Relaxed structures: Y3Ga2Ge2

In Y3Ga2Ge2, a fraction x of the Ge atoms was replaced by Sn. Every composition used one cell of 7 atoms with 2 of these sites, and the atoms and the lattice relaxed.

Y3Ga2Ge2 (C2/m), relaxed in PBEsol (our DFT code):
{"group": "C2/m", "cell": {"a": 10.589, "b": 4.204, "c": 7.301, "beta": 112.56}, "sites": [["Ga", "4i", 0.1917, 0.5, 0.9289], ["Ge", "4i", 0.0387, 0.5, 0.3392], ["Y", "2a", 0, 0, 0], ["Y", "4i", 0.1755, 0, 0.6288]]}

Y3Ga2Ge2 (C2/m), relaxed in BEEF-vdW (VASP):
{"group": "C2/m", "cell": {"a": 10.74, "b": 4.267, "c": 7.41, "beta": 112.5}, "sites": [["Ga", "4i", 0.1914, 0.5, 0.9277], ["Ge", "4i", 0.0405, 0.5, 0.3393], ["Y", "2a", 0, 0, 0], ["Y", "4i", 0.1748, 0, 0.6289]]}

Y3Ga2Ge2 (C2/m), relaxed in r2SCAN+D3(BJ) (our DFT code):
{"group": "C2/m", "cell": {"a": 10.649, "b": 4.214, "c": 7.396, "beta": 113.38}, "sites": [["Ga", "4i", 0.1929, 0.5, 0.9278], ["Ge", "4i", 0.0375, 0.5, 0.3385], ["Y", "2a", 0, 0, 0], ["Y", "4i", 0.1762, 0, 0.6291]]}

Y3Ga2Ge2 (C2/m), relaxed in HSE06 (our DFT code):
{"group": "C2/m", "cell": {"a": 10.7, "b": 4.255, "c": 7.404, "beta": 113.08}, "sites": [["Ga", "4i", 0.1911, 0.5, 0.9301], ["Ge", "4i", 0.0378, 0.5, 0.3423], ["Y", "2a", 0, 0, 0], ["Y", "4i", 0.176, 0, 0.6296]]}

Y3Ga2Ge2 (C2/m), relaxed in HSEsol (our DFT code):
{"group": "C2/m", "cell": {"a": 10.596, "b": 4.218, "c": 7.314, "beta": 112.88}, "sites": [["Ga", "4i", 0.1917, 0.5, 0.9298], ["Ge", "4i", 0.0373, 0.5, 0.3412], ["Y", "2a", 0, 0, 0], ["Y", "4i", 0.1756, 0, 0.6289]]}

Y3Ga2Ge2 (C2/m), relaxed in WC (SIESTA):
{"group": "C2/m", "cell": {"a": 10.621, "b": 4.21, "c": 7.335, "beta": 112.6}, "sites": [["Ga", "4i", 0.1913, 0.5, 0.9285], ["Ge", "4i", 0.0405, 0.5, 0.3393], ["Y", "2a", 0, 0, 0], ["Y", "4i", 0.1754, 0, 0.6292]]}

Y3Ga2SnGe (Cm), relaxed in PBEsol (our DFT code):
{"group": "Cm", "cell": {"a": 10.827, "b": 4.24, "c": 7.459, "beta": 112.18}, "sites": [["Ga", "2a", 0.2026, 0.5, 0.9253], ["Ga", "2a", 0.3089, 0, 0.0707], ["Ge", "2a", 0.0371, 0.5, 0.3335], ["Sn", "2a", 0.4563, 0, 0.6693], ["Y", "2a", 0.0106, 0, 0.0211], ["Y", "2a", 0.1673, 0, 0.6227], ["Y", "2a", 0.3173, 0.5, 0.3574]]}

Y3Ga2SnGe (Cm), relaxed in BEEF-vdW (VASP):
{"group": "Cm", "cell": {"a": 10.988, "b": 4.318, "c": 7.531, "beta": 111.77}, "sites": [["Ga", "2a", 0.2062, 0.5, 0.9184], ["Ga", "2a", 0.3065, 0, 0.0746], ["Ge", "2a", 0.0379, 0.5, 0.3322], ["Sn", "2a", 0.4548, 0, 0.6729], ["Y", "2a", 0.0122, 0, 0.0238], ["Y", "2a", 0.1643, 0, 0.6196], ["Y", "2a", 0.3181, 0.5, 0.3586]]}

Y3Ga2SnGe (Cm), relaxed in r2SCAN+D3(BJ) (our DFT code):
{"group": "Cm", "cell": {"a": 10.899, "b": 4.253, "c": 7.558, "beta": 113.05}, "sites": [["Ga", "2a", 0.2045, 0.5, 0.924], ["Ga", "2a", 0.3066, 0, 0.0734], ["Ge", "2a", 0.0361, 0.5, 0.3321], ["Sn", "2a", 0.4579, 0, 0.6698], ["Y", "2a", 0.01, 0, 0.0209], ["Y", "2a", 0.1682, 0, 0.6229], ["Y", "2a", 0.3167, 0.5, 0.357]]}

Y3Ga2SnGe (Cm), relaxed in HSE06 (our DFT code):
{"group": "Cm", "cell": {"a": 10.951, "b": 4.285, "c": 7.573, "beta": 112.77}, "sites": [["Ga", "2a", 0.2014, 0.5, 0.9269], ["Ga", "2a", 0.3091, 0, 0.0701], ["Ge", "2a", 0.0364, 0.5, 0.3349], ["Sn", "2a", 0.4571, 0, 0.6671], ["Y", "2a", 0.0105, 0, 0.021], ["Y", "2a", 0.1683, 0, 0.6233], ["Y", "2a", 0.3171, 0.5, 0.3568]]}

Y3Ga2SnGe (Cm), relaxed in HSEsol (our DFT code):
{"group": "Cm", "cell": {"a": 10.838, "b": 4.246, "c": 7.485, "beta": 112.57}, "sites": [["Ga", "2a", 0.2014, 0.5, 0.9273], ["Ga", "2a", 0.3093, 0, 0.0694], ["Ge", "2a", 0.036, 0.5, 0.3348], ["Sn", "2a", 0.4573, 0, 0.6675], ["Y", "2a", 0.0104, 0, 0.0207], ["Y", "2a", 0.1682, 0, 0.6232], ["Y", "2a", 0.3173, 0.5, 0.3572]]}

Y3Ga2SnGe (Cm), relaxed in WC (SIESTA):
{"group": "Cm", "cell": {"a": 10.858, "b": 4.258, "c": 7.459, "beta": 112.03}, "sites": [["Ga", "2a", 0.2054, 0.5, 0.9205], ["Ga", "2a", 0.3063, 0, 0.0746], ["Ge", "2a", 0.0385, 0.5, 0.332], ["Sn", "2a", 0.4553, 0, 0.6717], ["Y", "2a", 0.0107, 0, 0.0214], ["Y", "2a", 0.1661, 0, 0.6211], ["Y", "2a", 0.3178, 0.5, 0.3586]]}

Y3Ga2Sn2 (C2/m), relaxed in PBEsol (our DFT code):
{"group": "C2/m", "cell": {"a": 11.054, "b": 4.278, "c": 7.66, "beta": 112.36}, "sites": [["Ga", "4i", 0.202, 0.5, 0.9261], ["Sn", "4i", 0.0418, 0.5, 0.3304], ["Y", "2a", 0, 0, 0], ["Y", "4i", 0.1761, 0, 0.6397]]}

Y3Ga2Sn2 (C2/m), relaxed in r2SCAN+D3(BJ) (our DFT code):
{"group": "C2/m", "cell": {"a": 11.135, "b": 4.298, "c": 7.752, "beta": 113.19}, "sites": [["Ga", "4i", 0.2052, 0.5, 0.9232], ["Sn", "4i", 0.0402, 0.5, 0.329], ["Y", "2a", 0, 0, 0], ["Y", "4i", 0.1766, 0, 0.6396]]}

Y3Ga2Sn2 (C2/m), relaxed in HSE06 (our DFT code):
{"group": "C2/m", "cell": {"a": 11.172, "b": 4.333, "c": 7.757, "beta": 112.79}, "sites": [["Ga", "4i", 0.2018, 0.5, 0.9263], ["Sn", "4i", 0.0409, 0.5, 0.331], ["Y", "2a", 0, 0, 0], ["Y", "4i", 0.1761, 0, 0.6392]]}
